Relaxed structures: CaBi2ZrO6

One point defect at a time was put into CaBi2ZrO6: O vacancy (2-fold site); O interstitial; Ca interstitial. The perfect cell has 30 atoms. Its lattice was held, and the atoms relaxed.

A neutral O vacancy (2-fold site) in CaBi2ZrO6 (R3), 30-atom cell, relaxed in HSE06:
29
Lattice="-5.942 0 0 -2.971 -5.1459 0 0 0 15.0824" pbc="T T T"
Ca -8.883 -5.138 0
O -2.258 -3.121 0.854
O -4.489 -1.558 0.9
O -2.035 -0.437 0.87
Bi -5.847 -3.398 1.742
Zr -2.895 -1.681 2.423
O -4.157 -3.092 3.238
O -7.001 -2.1 3.249
O -6.391 -5.052 3.269
Bi -8.846 -5.11 4.359
Ca -5.886 -3.441 4.939
O -4.284 -4.603 5.912
O -7.738 -4.02 6.039
O -5.404 -1.473 5.957
Bi -2.955 -2.259 6.778
Zr -5.967 -0.217 7.42
O -1.439 -1.352 8.285
O -4.443 -0.152 8.724
Bi -6.209 -3.551 9.368
Ca -3.085 -1.637 10.061
O -5.413 -4.806 10.921
O -7.585 -3.179 10.893
O -5.025 -2.079 11.115
Bi -5.895 -0.091 11.87
Zr -5.894 -3.41 12.506
O -7.287 -4.752 13.296
O -4.207 -3.88 13.449
O -6.498 -1.639 13.401
Bi -2.925 -1.739 14.408

A neutral O vacancy (2-fold site) in CaBi2ZrO6 (R3), 30-atom cell, relaxed in PBEsol:
29
Lattice="-5.8809 0 0 -2.9405 -5.093 0 0 0 14.8022" pbc="T T T"
O -2.204 -3.079 0.848
O -4.477 -1.568 0.87
O -2.043 -0.367 0.853
Bi -5.833 -3.372 1.614
Zr -2.899 -1.666 2.389
O -6.454 -5.002 3.22
O -4.091 -3.121 3.215
O -6.938 -1.99 3.234
Bi -2.924 -5.06 4.192
Ca -5.865 -3.417 4.847
O -4.295 -4.578 5.861
O -5.312 -1.505 5.878
O -7.675 -3.975 5.975
Bi -2.996 -2.221 6.659
Zr -5.894 -0.23 7.301
O -1.363 -1.434 8.234
O -4.339 -0.179 8.574
Bi -6.059 -3.446 9.116
Ca -3.014 -1.613 9.894
O -7.499 -3.209 10.737
O -5.228 -4.778 10.756
O -5.01 -2.066 10.823
Bi -5.857 -0.018 11.547
Zr -5.849 -3.369 12.283
O -7.138 -4.754 13.11
O -4.085 -3.756 13.194
O -6.466 -1.618 13.17
Bi -2.912 -1.691 14.026
Ca -8.795 -5.074 14.798

A neutral O vacancy (2-fold site) in CaBi2ZrO6 (R3), 30-atom cell, relaxed in r2SCAN:
29
Lattice="-5.9308 0 0 -2.9654 -5.1362 0 0 0 14.8843" pbc="T T T"
Ca -8.866 -5.123 0.009
O -2.237 -3.102 0.84
O -4.492 -1.568 0.874
O -2.047 -0.399 0.859
Bi -5.846 -3.406 1.645
Zr -2.906 -1.682 2.406
O -6.444 -5.04 3.229
O -4.15 -3.122 3.202
O -6.986 -2.041 3.239
Bi -8.861 -5.131 4.235
Ca -5.9 -3.448 4.872
O -4.296 -4.611 5.845
O -5.383 -1.494 5.884
O -7.723 -4.02 6.002
Bi -2.979 -2.261 6.673
Zr -5.953 -0.223 7.336
O -1.419 -1.394 8.226
O -4.427 -0.152 8.654
Bi -6.16 -3.519 9.204
Ca -3.057 -1.629 9.935
O -5.34 -4.801 10.798
O -7.556 -3.193 10.774
O -5.023 -2.072 10.94
Bi -5.883 -0.057 11.654
Zr -5.886 -3.397 12.362
O -7.249 -4.757 13.154
O -6.498 -1.624 13.242
O -4.161 -3.825 13.297
Bi -2.927 -1.729 14.147

A neutral O interstitial in CaBi2ZrO6 (R3), 30-atom cell, relaxed in HSE06:
31
Lattice="-5.942 0 0 -2.971 -5.1459 0 0 0 15.0824" pbc="T T T"
Ca -0.057 -0.045 0.037
O -4.575 -1.581 0.919
O -2.067 -0.524 1.015
O -2.494 -3.239 1.14
Bi -6.06 -3.511 1.907
Zr -3.081 -1.775 2.573
O -6.547 -5.09 3.374
O -4.421 -3.048 3.409
O -1.284 -2.207 3.431
Bi -0.133 -0.076 4.429
Ca -6.058 -3.477 5.115
O -4.636 -5.048 5.975
O -8.116 -3.933 5.973
O -5.4 -1.466 5.958
Bi -3.046 -1.759 6.883
Zr -0.067 -0.035 7.51
O -3.533 -3.404 8.393
O -1.374 -1.374 8.36
O -4.223 -0.529 8.356
Bi -5.975 -3.415 9.407
Ca -3.009 -1.73 10.085
O -5.3 -4.867 10.922
O -5.046 -2.181 10.912
O -7.483 -3.233 10.986
Bi -3.155 -5.135 11.736
Zr -5.943 -3.356 12.5
O -7.04 -5.073 13.148
O -4.098 -3.862 13.273
O -6.444 -1.498 13.253
O -7.108 -4.019 14.143
Bi -2.95 -1.844 14.598

A neutral O interstitial in CaBi2ZrO6 (R3), 30-atom cell, relaxed in PBEsol:
31
Lattice="-5.8809 0 0 -2.9405 -5.093 0 0 0 14.8022" pbc="T T T"
Ca -0.055 -0.094 0.048
O -4.541 -1.661 0.891
O -2.064 -0.459 1.03
O -2.394 -3.24 1.144
Bi -5.961 -3.524 1.745
Zr -3.044 -1.754 2.536
O -6.581 -5.05 3.343
O -4.314 -3.102 3.389
O -1.253 -2.071 3.433
Bi -0.142 -0.044 4.227
Ca -6.003 -3.412 5.006
O -4.62 -5.005 5.875
O -8.057 -3.799 5.881
O -5.28 -1.429 5.871
Bi -3.028 -1.716 6.654
Zr -0.075 -0.009 7.382
O -3.602 -3.355 8.281
O -1.31 -1.395 8.255
O -4.152 -0.382 8.268
Bi -5.946 -3.394 9.113
Ca -2.989 -1.706 9.892
O -5.227 -4.805 10.725
O -5.028 -2.095 10.739
O -7.463 -3.242 10.813
Bi -0.133 -0.011 11.434
Zr -5.872 -3.33 12.264
O -3.974 -0.005 12.925
O -4.027 -3.761 13.104
O -6.442 -1.499 13.058
O -7.032 -4.03 13.925
Bi -2.891 -1.923 14.2

A neutral O interstitial in CaBi2ZrO6 (R3), 30-atom cell, relaxed in r2SCAN:
31
Lattice="-5.9308 0 0 -2.9654 -5.1362 0 0 0 14.8843" pbc="T T T"
Ca -0.049 -0.066 0.035
O -4.56 -1.624 0.869
O -2.071 -0.456 1.033
O -2.448 -3.237 1.147
Bi -6.011 -3.581 1.778
Zr -3.084 -1.781 2.565
O -6.606 -5.076 3.328
O -4.415 -3.086 3.377
O -1.315 -2.097 3.493
Bi -0.178 -0.1 4.295
Ca -6.074 -3.464 5.041
O -4.656 -5.05 5.9
O -8.125 -3.876 5.927
O -5.365 -1.453 5.882
Bi -3.037 -1.755 6.725
Zr -0.06 -0.022 7.428
O -3.589 -3.398 8.33
O -1.349 -1.405 8.272
O -4.198 -0.461 8.296
Bi -5.97 -3.419 9.2
Ca -3 -1.725 9.956
O -5.265 -4.848 10.781
O -5.057 -2.139 10.771
O -7.486 -3.252 10.86
Bi -3.107 -5.135 11.515
Zr -5.914 -3.347 12.335
O -6.985 -5.103 12.995
O -4.052 -3.806 13.144
O -6.441 -1.491 13.097
O -7.077 -4.03 14.002
Bi -2.934 -1.894 14.326

A neutral Ca interstitial in CaBi2ZrO6 (R3), 30-atom cell, relaxed in HSE06:
31
Lattice="-5.942 0 0 -2.971 -5.1459 0 0 0 15.0824" pbc="T T T"
O -3.983 -2.435 0.745
O -1.426 -1.3 0.923
Bi -6.051 -4.361 1.427
O -8.179 -4.301 1.657
Ca -5.457 -1.418 2.155
Zr -2.614 -2.396 2.472
O -3.389 -0.571 2.975
O -6.941 -2.299 3.552
O -4.028 -3.154 3.75
Bi -3.094 -4.933 4.652
Ca -5.947 -3.284 5.237
O -4.588 -4.872 6.093
O -8.01 -3.83 6.106
O -5.399 -1.42 6.311
Bi -3.186 -1.609 6.977
Zr -3.096 -5.058 7.693
O -3.597 -3.195 8.421
O -1.45 -1.141 8.536
O -4.233 -0.298 8.469
Bi -6.144 -3.222 9.323
Ca -3.168 -1.494 10.161
O -7.683 -3.072 10.847
O -5.516 -4.618 10.896
O -5.267 -1.931 10.852
Bi -3.23 -4.896 11.68
Zr -6.194 -3.142 12.393
O -4.447 -3.733 13.17
O -6.593 -1.304 13.216
O -7.541 -4.414 13.257
Bi -3.006 -1.253 14.326
Ca -3.263 -4.63 14.791

A neutral Ca interstitial in CaBi2ZrO6 (R3), 30-atom cell, relaxed in PBEsol:
31
Lattice="-5.8809 0 0 -2.9405 -5.093 0 0 0 14.8022" pbc="T T T"
O -3.932 -2.398 0.697
O -1.383 -1.217 0.976
Bi -5.946 -4.3 1.388
O -8.11 -4.25 1.679
Ca -5.347 -1.419 2.13
Zr -2.537 -2.322 2.411
O -3.352 -0.516 3.018
O -6.871 -2.108 3.601
O -4.037 -3.079 3.661
Bi -3.095 -4.912 4.505
Ca -5.904 -3.3 5.116
O -4.589 -4.877 5.998
O -7.957 -3.756 6.04
O -5.341 -1.434 6.177
Bi -3.107 -1.652 6.757
Zr -3.056 -5.034 7.569
O -3.625 -3.204 8.318
O -4.167 -0.272 8.338
O -1.433 -1.214 8.386
Bi -6.066 -3.241 9.048
Ca -3.141 -1.513 9.977
O -5.239 -1.89 10.642
O -5.429 -4.603 10.702
O -7.621 -3.094 10.655
Bi -3.191 -4.848 11.368
Zr -6.124 -3.095 12.17
O -4.333 -3.588 12.912
O -7.403 -4.46 13.047
O -6.598 -1.29 13.009
Bi -3.041 -1.195 13.907
Ca -3.239 -4.581 14.53

A neutral Ca interstitial in CaBi2ZrO6 (R3), 30-atom cell, relaxed in r2SCAN:
31
Lattice="-5.9308 0 0 -2.9654 -5.1362 0 0 0 14.8843" pbc="T T T"
O -3.959 -2.398 0.699
O -1.389 -1.245 0.961
Bi -6.008 -4.329 1.395
O -8.154 -4.273 1.665
Ca -5.397 -1.42 2.154
Zr -2.563 -2.339 2.427
O -3.357 -0.517 3
O -6.925 -2.203 3.579
O -4.042 -3.099 3.698
Bi -3.123 -4.919 4.551
Ca -5.957 -3.316 5.167
O -4.606 -4.893 6.026
O -8.021 -3.814 6.053
O -5.395 -1.446 6.231
Bi -3.172 -1.65 6.829
Zr -3.093 -5.078 7.615
O -3.627 -3.214 8.342
O -1.455 -1.194 8.44
O -4.215 -0.296 8.378
Bi -6.133 -3.26 9.129
Ca -3.171 -1.524 10.04
O -5.487 -4.637 10.749
O -7.678 -3.113 10.705
O -5.281 -1.933 10.693
Bi -3.231 -4.897 11.457
Zr -6.181 -3.131 12.235
O -4.401 -3.681 12.979
O -7.489 -4.474 13.107
O -6.617 -1.302 13.06
Bi -3.052 -1.196 14.027
Ca -3.266 -4.621 14.612
